Relaxed structures: Co2PdNi

Films of Co2PdNi with (11-20) faces were cut to different thicknesses. Each has the bulk's composition, and bare surfaces. Indices refer to the conventional cell of the ordered crystal (R-3m). The in-plane lattice was held at the bulk's, and all atoms relaxed.

The (11-20) surface of Co2PdNi (R-3m), 3.8 Å film, spin-polarized, relaxed in PBEsol:
24
Lattice="16.5153 0.0007 0 -0.3952 4.4061 0 0 0 15.5525" pbc="T T F"
Pd 1.108 0.918 6.378
Pd 15.012 3.489 6.378
Ni 13.083 1.812 6.642
Ni 3.037 2.594 6.642
Co 11.26 0.229 6.687
Co 7.118 1.406 6.687
Co 9.002 3.001 6.687
Co 4.86 4.178 6.687
Ni 3.205 0.381 7.776
Co 9.2 0.781 7.776
Pd 15.301 1.285 7.776
Co 5.06 1.961 7.776
Co 11.061 2.445 7.776
Pd 0.819 3.121 7.776
Co 6.92 3.626 7.776
Ni 12.915 4.026 7.776
Co 11.26 0.229 8.865
Co 7.118 1.406 8.866
Ni 13.083 1.812 8.91
Ni 3.037 2.594 8.91
Co 9.002 3.001 8.866
Co 4.86 4.178 8.865
Pd 1.108 0.918 9.174
Pd 15.012 3.489 9.174

The (11-20) surface of Co2PdNi (R-3m), 5.1 Å film, spin-polarized, relaxed in PBEsol:
32
Lattice="16.5153 0.0007 0 -0.3952 4.4061 0 0 0 16.8287" pbc="T T F"
Pd 1.126 0.965 6.294
Pd 14.994 3.442 6.294
Ni 13.065 1.754 6.71
Ni 3.055 2.653 6.71
Co 11.259 0.178 6.78
Co 7.122 1.416 6.775
Co 8.998 2.991 6.775
Co 4.861 4.229 6.78
Ni 3.185 0.442 7.72
Co 9.193 0.783 7.74
Pd 15.297 1.242 7.688
Co 5.064 2.023 7.747
Co 11.056 2.384 7.747
Pd 0.823 3.164 7.688
Co 6.928 3.624 7.74
Ni 12.936 3.965 7.72
Co 11.254 0.181 9.082
Pd 1.021 0.961 9.14
Co 7.125 1.421 9.089
Ni 13.133 1.762 9.109
Ni 2.987 2.645 9.109
Co 8.995 2.986 9.089
Pd 15.099 3.446 9.14
Co 4.867 4.226 9.082
Co 5.059 2.026 10.049
Co 11.061 2.381 10.049
Ni 3.253 0.45 10.119
Co 9.196 0.788 10.054
Co 6.924 3.619 10.054
Ni 12.867 3.957 10.119
Pd 15.192 1.239 10.534
Pd 0.928 3.168 10.534

The (11-20) surface of Co2PdNi (R-3m), 6.4 Å film, spin-polarized, relaxed in PBEsol:
40
Lattice="16.5153 0.0007 0 -0.3952 4.4061 0 0 0 18.1049" pbc="T T F"
Pd 1.163 0.915 6.275
Pd 14.957 3.492 6.275
Ni 13.024 1.822 6.699
Ni 3.096 2.585 6.699
Co 11.213 0.219 6.764
Co 7.137 1.402 6.763
Co 8.983 3.005 6.763
Co 4.907 4.188 6.764
Pd 15.283 1.296 7.612
Pd 0.837 3.111 7.612
Ni 3.231 0.374 7.754
Co 9.187 0.804 7.808
Co 5.081 1.976 7.805
Co 11.039 2.43 7.805
Co 6.933 3.603 7.808
Ni 12.889 4.033 7.754
Co 11.286 0.194 9.052
Pd 1.064 0.903 9.052
Co 7.123 1.41 9.052
Ni 13.109 1.817 9.052
Ni 3.011 2.59 9.052
Co 8.997 2.997 9.052
Pd 15.057 3.504 9.052
Co 4.834 4.213 9.052
Co 9.187 0.804 10.297
Co 5.081 1.976 10.3
Co 11.039 2.43 10.3
Co 6.933 3.603 10.297
Ni 3.231 0.374 10.351
Ni 12.889 4.033 10.351
Pd 15.283 1.296 10.492
Pd 0.837 3.111 10.492
Co 11.213 0.219 11.341
Co 7.137 1.402 11.342
Co 8.983 3.005 11.342
Co 4.907 4.188 11.341
Ni 13.024 1.822 11.406
Ni 3.096 2.585 11.406
Pd 1.163 0.915 11.83
Pd 14.957 3.492 11.83
